Relaxed structures: CuAlO2

In CuAlO2, every Cu atom was replaced by Li or Ag. Each began in the structure of CuAlO2, and the atoms and the lattice relaxed within its symmetry.

LiAlO2 (R-3m), unstable to distortion according to a learned potential, relaxed in PBEsol (VASP):
{"group": "R-3m", "cell": {"a": 2.871, "c": 16.437}, "sites": [["Al", "3b", 0, 0, 0.5], ["Li", "3a", 0, 0, 0], ["O", "6c", 0, 0, 0.1069]]}
